Crystal record: Sn5Ge4Pb3 (Cm)

This crystal was built from Sn5Ge4Si3 (Cm; itself made from Ge by substitution) by replacing Si by Pb.

The geometry is from r2SCAN (500 eV cutoff) under symmetry constraints. Values from the hybrid HSE06 and PBEsol follow a separate relaxation.

Computing times, on virtual CPUs of a shared AMD EPYC server
Method | k-points | One run
r2SCAN | 8×8×3 | 2.7 min on 2 CPUs
PBEsol | 8×8×3 | 3.5 min on 1 CPU
r2SCAN+SOC | 8×8×3 | 2.7 min on 8 CPUs
HSE06 | 8×8×3 | 90 s on 16 CPUs
HSEsol | 8×8×3 | 2 min on 16 CPUs
One run is the wall time to compute the 12-atom cell from scratch, at fixed geometry with those k-points, plus any analysis of its bands, orbitals and charges, which differs between methods.

HSE06 tends to make a metal's bands too wide and its moments too large, so a GGA is often nearer to measurement. The density of states is a broadened average over interpolated bands, and can be 20% or more from the value at the Fermi level itself.

Property | r2SCAN | HSE06 | PBEsol
Formation energy (eV/atom) | 0.157 | 0.175 | 0.181
Volume per atom (Å³) | 32.39 | 32.25 | 31.99
Bulk modulus (GPa) | n/a | n/a | 42
Density of states within 0.4 eV of E_F (states/eV per atom) | 0.16 | 0.10 | 0.23
Shear modulus (GPa) | n/a | n/a | 19
Debye temperature from elasticity (K) | n/a | n/a | 179

It has no band gap in r2SCAN, and the states at the Fermi level are mainly Sn p, Ge p and Pb p. It has none in HSE06 or HSEsol either.

At 0 K, r2SCAN finds no imaginary vibration at the zone centre. In r2SCAN it is unstable against its elements.

data_Sn5Ge4Pb3
_symmetry_space_group_name_H-M 'Cm'
_symmetry_Int_Tables_number 8
_cell_length_a 16.619
_cell_length_b 4.5
_cell_length_c 10.804
_cell_angle_alpha 90
_cell_angle_beta 105.85
_cell_angle_gamma 90
loop_
_atom_site_label
_atom_site_fract_x
_atom_site_fract_y
_atom_site_fract_z
Pb1 0.5787 0 0.1067
Pb2 0.4175 0 0.907
Pb3 0.7524 0 0.5593
Ge1 0.6983 0 0.9716
Ge2 0.2387 0 0.4104
Ge3 0.973 0 0.3642
Ge4 0.0946 0 0.2588
Sn1 0.2882 0 0.0375
Sn2 0.3733 0 0.3057
Sn3 0.9116 0 0.7442
Sn4 0.6356 0 0.7148
Sn5 0.0381 0 0.6197